Relaxed structures: Ta2O5

In Ta2O5, every O atom was replaced by S or Se. Each began in the structure of Ta2O5, and the atoms and the lattice relaxed within its symmetry.

Ta2S5 (Cmmm), unstable to distortion according to a learned potential, relaxed in r2SCAN (VASP):
{"group": "Cmmm", "cell": {"a": 4.82, "b": 15.358, "c": 4.728}, "sites": [["S", "2a", 0, 0, 0], ["S", "4i", 0, 0.3196, 0], ["S", "4j", 0, 0.1563, 0.5], ["Ta", "4i", 0, 0.1521, 0]]}

Ta2S5 (Cmmm), unstable to distortion according to a learned potential, relaxed in PBE (Quantum ESPRESSO):
{"group": "Cmmm", "cell": {"a": 4.903, "b": 14.858, "c": 4.759}, "sites": [["S", "2a", 0, 0, 0], ["S", "4i", 0, 0.3294, 0], ["S", "4j", 0, 0.1608, 0.5], ["Ta", "4i", 0, 0.1584, 0]]}

Ta2Se5 (Cmmm), unstable to distortion according to a learned potential, relaxed in r2SCAN (VASP):
{"group": "Cmmm", "cell": {"a": 5.129, "b": 15.612, "c": 4.975}, "sites": [["Se", "2a", 0, 0, 0], ["Se", "4i", 0, 0.3279, 0], ["Se", "4j", 0, 0.1611, 0.5], ["Ta", "4i", 0, 0.1576, 0]]}
